Ga5Al3TeSe7 (P3m1)

The starting structure is that of GaSe (P6_3mc), with 1/8 of the Se replaced by Te and 3/8 of the Ga replaced by Al in one ordered arrangement.

How was it computed?
Our DFT code relaxed the cell in r2SCAN+D3(BJ), with our DFT code's soft PAW datasets, plane waves to 500 eV, Gaussian smearing of 0.02 eV. A copy was also relaxed with rVV10 (our DFT code), the machine-learned potential MACE-MPA-0+D3(BJ) and LDA (VASP).

Computing times, on virtual CPUs of a shared AMD EPYC server
Method | k-points | One run
r2SCAN+D3(BJ) (our DFT code) | 8×8×1 | 1.8 min on 1 CPU
r2SCAN+D3(BJ) (GPAW) | 8×8×1 | not given
rVV10 (our DFT code) | 8×8×1 | 76 s on 1 CPU
LDA (VASP) | 8×8×1 | not given
r2SCAN+D3(BJ)-ATM (our DFT code) | 8×8×1 | 48 s on 1 CPU
TASK (VASP) | 8×8×1 | not given
HSE06+D3(BJ) (our DFT code) | 3×3×1 | 56 s on 2 CPUs
DD-RSH-CAM (our DFT code) | 4×4×1 | 1.8 min on 2 CPUs
HSE06+D3(BJ) (VASP) | 3×3×1 | not given
MACE-MPA-0+D3(BJ) | n/a | under 1 s on 1 CPU
One run is the wall time to compute the 16-atom cell from scratch, at fixed geometry with those k-points, plus any analysis of its bands, orbitals and charges, which differs between methods. One run of DD-RSH-CAM (our DFT code) leaves out the run for its permittivity. Semilocal runs correct the energies, forces and stresses of HSE06+D3(BJ) (our DFT code) and HSE06+D3(BJ) (VASP) for a coarse k-mesh, and a single run's time leaves them out.

Where are the atoms?
The crystal is trigonal (P3m1). Its primitive cell in extended XYZ format, in Å:
16
Lattice="1.8958 -3.2837 0 1.8958 3.2837 0 0 0 32.6254" pbc="T T T"
Al 0 0 17.751
Al 0 0 1.29
Al 0 0 31.346
Ga 1.896 -1.095 6.858
Ga 1.896 1.095 23.319
Ga 1.896 -1.095 9.289
Ga 1.896 1.095 25.75
Ga 0 0 15.285
Se 0 0 22.181
Se 1.896 1.095 30.228
Se 1.896 1.095 2.407
Se 0 0 10.427
Se 0 0 5.72
Se 1.896 -1.095 18.86
Se 0 0 26.887
Te 1.896 -1.095 13.896

What does the calculation predict?
Formation energy (eV/atom): r2SCAN+D3(BJ) gives −0.688, rVV10 gives −0.581, MACE-MPA-0+D3(BJ) gives −0.586, LDA gives −0.554
Bulk modulus (GPa): rVV10 gives 31, MACE-MPA-0+D3(BJ) gives 35
Shear modulus (GPa): rVV10 gives 17, MACE-MPA-0+D3(BJ) gives 19

What is known of its stability?
At 0 K, rVV10 finds no imaginary vibration at the zone centre.